Relaxed structures: Li2ZrO3

In Li2ZrO3, every Zr atom was replaced by Ti, Sn or Hf. Each began in the structure of Li2ZrO3, and the atoms and the lattice relaxed within its symmetry.

Li2ZrO3 (Cmmm), relaxed in optB86b-vdW (VASP):
{"group": "Cmmm", "cell": {"a": 4.222, "b": 9.523, "c": 3.224}, "sites": [["Li", "4i", 0, 0.1557, 0], ["O", "2d", 0, 0, 0.5], ["O", "4i", 0, 0.3577, 0], ["Zr", "2c", 0, 0.5, 0.5]]}

Li2ZrO3 (Cmmm), relaxed in TPSS (VASP):
{"group": "Cmmm", "cell": {"a": 4.226, "b": 9.516, "c": 3.227}, "sites": [["Li", "4i", 0, 0.1548, 0], ["O", "2d", 0, 0, 0.5], ["O", "4i", 0, 0.3575, 0], ["Zr", "2c", 0, 0.5, 0.5]]}

Li2ZrO3 (Cmmm), relaxed in SCAN+rVV10 (VASP):
{"group": "Cmmm", "cell": {"a": 4.199, "b": 9.439, "c": 3.216}, "sites": [["Li", "4i", 0, 0.1559, 0], ["O", "2d", 0, 0, 0.5], ["O", "4i", 0, 0.3573, 0], ["Zr", "2c", 0, 0.5, 0.5]]}

Li2TiO3 (Cmmm), unstable to distortion according to a learned potential, relaxed in PBEsol (our DFT code):
{"group": "Cmmm", "cell": {"a": 3.966, "b": 9.344, "c": 2.957}, "sites": [["Li", "4i", 0, 0.153, 0], ["O", "2d", 0, 0, 0.5], ["O", "4i", 0, 0.3625, 0], ["Ti", "2c", 0, 0.5, 0.5]]}

Li2TiO3 (Cmmm), unstable to distortion according to a learned potential, relaxed in optB86b-vdW (VASP):
{"group": "Cmmm", "cell": {"a": 3.993, "b": 9.379, "c": 2.973}, "sites": [["Li", "4i", 0, 0.1532, 0], ["O", "2d", 0, 0, 0.5], ["O", "4i", 0, 0.3621, 0], ["Ti", "2c", 0, 0.5, 0.5]]}

Li2TiO3 (Cmmm), unstable to distortion according to a learned potential, relaxed in TPSS (VASP):
{"group": "Cmmm", "cell": {"a": 3.991, "b": 9.402, "c": 2.98}, "sites": [["Li", "4i", 0, 0.1549, 0], ["O", "2d", 0, 0, 0.5], ["O", "4i", 0, 0.3621, 0], ["Ti", "2c", 0, 0.5, 0.5]]}

Li2TiO3 (Cmmm), unstable to distortion according to a learned potential, relaxed in SCAN+rVV10 (VASP):
{"group": "Cmmm", "cell": {"a": 3.965, "b": 9.271, "c": 2.966}, "sites": [["Li", "4i", 0, 0.1541, 0], ["O", "2d", 0, 0, 0.5], ["O", "4i", 0, 0.3615, 0], ["Ti", "2c", 0, 0.5, 0.5]]}

Li2TiO3 (Cmmm), unstable to distortion according to a learned potential, relaxed in WC (SIESTA):
{"group": "Cmmm", "cell": {"a": 3.983, "b": 9.424, "c": 2.964}, "sites": [["Li", "4i", 0, 0.1537, 0], ["O", "2d", 0, 0, 0.5], ["O", "4i", 0, 0.3632, 0], ["Ti", "2c", 0, 0.5, 0.5]]}

Li2SnO3 (Cmmm), relaxed in PBEsol (our DFT code):
{"group": "Cmmm", "cell": {"a": 4.176, "b": 9.532, "c": 3.137}, "sites": [["Li", "4i", 0, 0.154, 0], ["O", "2d", 0, 0, 0.5], ["O", "4i", 0, 0.3575, 0], ["Sn", "2c", 0, 0.5, 0.5]]}

Li2SnO3 (Cmmm), relaxed in optB86b-vdW (VASP):
{"group": "Cmmm", "cell": {"a": 4.206, "b": 9.554, "c": 3.153}, "sites": [["Li", "4i", 0, 0.1537, 0], ["O", "2d", 0, 0, 0.5], ["O", "4i", 0, 0.3569, 0], ["Sn", "2c", 0, 0.5, 0.5]]}

Li2SnO3 (Cmmm), relaxed in TPSS (VASP):
{"group": "Cmmm", "cell": {"a": 4.2, "b": 9.575, "c": 3.157}, "sites": [["Li", "4i", 0, 0.1543, 0], ["O", "2d", 0, 0, 0.5], ["O", "4i", 0, 0.3569, 0], ["Sn", "2c", 0, 0.5, 0.5]]}

Li2SnO3 (Cmmm), relaxed in WC (SIESTA):
{"group": "Cmmm", "cell": {"a": 4.237, "b": 9.627, "c": 3.171}, "sites": [["Li", "4i", 0, 0.1529, 0], ["O", "2d", 0, 0, 0.5], ["O", "4i", 0, 0.357, 0], ["Sn", "2c", 0, 0.5, 0.5]]}

Li2HfO3 (Cmmm), relaxed in HSE06 (our DFT code):
{"group": "Cmmm", "cell": {"a": 4.166, "b": 9.52, "c": 3.199}, "sites": [["Hf", "2c", 0, 0.5, 0.5], ["Li", "4i", 0, 0.1576, 0], ["O", "2d", 0, 0, 0.5], ["O", "4i", 0, 0.3589, 0]]}

Li2HfO3 (Cmmm), relaxed in PBEsol (our DFT code):
{"group": "Cmmm", "cell": {"a": 4.166, "b": 9.508, "c": 3.183}, "sites": [["Hf", "2c", 0, 0.5, 0.5], ["Li", "4i", 0, 0.1564, 0], ["O", "2d", 0, 0, 0.5], ["O", "4i", 0, 0.3584, 0]]}

Li2HfO3 (Cmmm), relaxed in r2SCAN (our DFT code):
{"group": "Cmmm", "cell": {"a": 4.171, "b": 9.516, "c": 3.193}, "sites": [["Hf", "2c", 0, 0.5, 0.5], ["Li", "4i", 0, 0.1572, 0], ["O", "2d", 0, 0, 0.5], ["O", "4i", 0, 0.3585, 0]]}

Li2HfO3 (Cmmm), relaxed in optB86b-vdW (VASP):
{"group": "Cmmm", "cell": {"a": 4.177, "b": 9.528, "c": 3.187}, "sites": [["Hf", "2c", 0, 0.5, 0.5], ["Li", "4i", 0, 0.1564, 0], ["O", "2d", 0, 0, 0.5], ["O", "4i", 0, 0.3585, 0]]}

Li2HfO3 (Cmmm), relaxed in TPSS (VASP):
{"group": "Cmmm", "cell": {"a": 4.182, "b": 9.517, "c": 3.189}, "sites": [["Hf", "2c", 0, 0.5, 0.5], ["Li", "4i", 0, 0.155, 0], ["O", "2d", 0, 0, 0.5], ["O", "4i", 0, 0.3583, 0]]}

Li2HfO3 (Cmmm), relaxed in SCAN+rVV10 (VASP):
{"group": "Cmmm", "cell": {"a": 4.14, "b": 9.426, "c": 3.163}, "sites": [["Hf", "2c", 0, 0.5, 0.5], ["Li", "4i", 0, 0.156, 0], ["O", "2d", 0, 0, 0.5], ["O", "4i", 0, 0.3584, 0]]}

Li2HfO3 (Cmmm), relaxed in WC (SIESTA):
{"group": "Cmmm", "cell": {"a": 4.169, "b": 9.584, "c": 3.181}, "sites": [["Hf", "2c", 0, 0.5, 0.5], ["Li", "4i", 0, 0.1569, 0], ["O", "2d", 0, 0, 0.5], ["O", "4i", 0, 0.3596, 0]]}

Li2TiO3 (Cmmm), held on the lattice of Li2ZrO3, relaxed in HSE06 (our DFT code):
{"group": "Cmmm", "cell": {"a": 4.19, "b": 9.499, "c": 3.219}, "sites": [["Li", "4i", 0, 0.1494, 0], ["O", "2d", 0, 0, 0.5], ["O", "4i", 0, 0.3698, 0], ["Ti", "2c", 0, 0.5, 0.5]]}

Li2TiO3 (Cmmm), held on the lattice of Li2ZrO3, relaxed in PBEsol (our DFT code):
{"group": "Cmmm", "cell": {"a": 4.197, "b": 9.486, "c": 3.21}, "sites": [["Li", "4i", 0, 0.1491, 0], ["O", "2d", 0, 0, 0.5], ["O", "4i", 0, 0.3688, 0], ["Ti", "2c", 0, 0.5, 0.5]]}

Li2TiO3 (Cmmm), held on the lattice of Li2ZrO3, relaxed in r2SCAN (our DFT code):
{"group": "Cmmm", "cell": {"a": 4.207, "b": 9.502, "c": 3.225}, "sites": [["Li", "4i", 0, 0.1499, 0], ["O", "2d", 0, 0, 0.5], ["O", "4i", 0, 0.3688, 0], ["Ti", "2c", 0, 0.5, 0.5]]}

Li2TiO3 (Cmmm), held on the lattice of Li2ZrO3, relaxed in optB86b-vdW (VASP):
{"group": "Cmmm", "cell": {"a": 4.222, "b": 9.523, "c": 3.224}, "sites": [["Li", "4i", 0, 0.1499, 0], ["O", "2d", 0, 0, 0.5], ["O", "4i", 0, 0.368, 0], ["Ti", "2c", 0, 0.5, 0.5]]}

Li2TiO3 (Cmmm), held on the lattice of Li2ZrO3, relaxed in SCAN+rVV10 (VASP):
{"group": "Cmmm", "cell": {"a": 4.196, "b": 9.451, "c": 3.215}, "sites": [["Li", "4i", 0, 0.1513, 0], ["O", "2d", 0, 0, 0.5], ["O", "4i", 0, 0.3679, 0], ["Ti", "2c", 0, 0.5, 0.5]]}

Li2TiO3 (Cmmm), held on the lattice of Li2ZrO3, relaxed in WC (SIESTA):
{"group": "Cmmm", "cell": {"a": 4.211, "b": 9.576, "c": 3.219}, "sites": [["Li", "4i", 0, 0.15, 0], ["O", "2d", 0, 0, 0.5], ["O", "4i", 0, 0.3695, 0], ["Ti", "2c", 0, 0.5, 0.5]]}
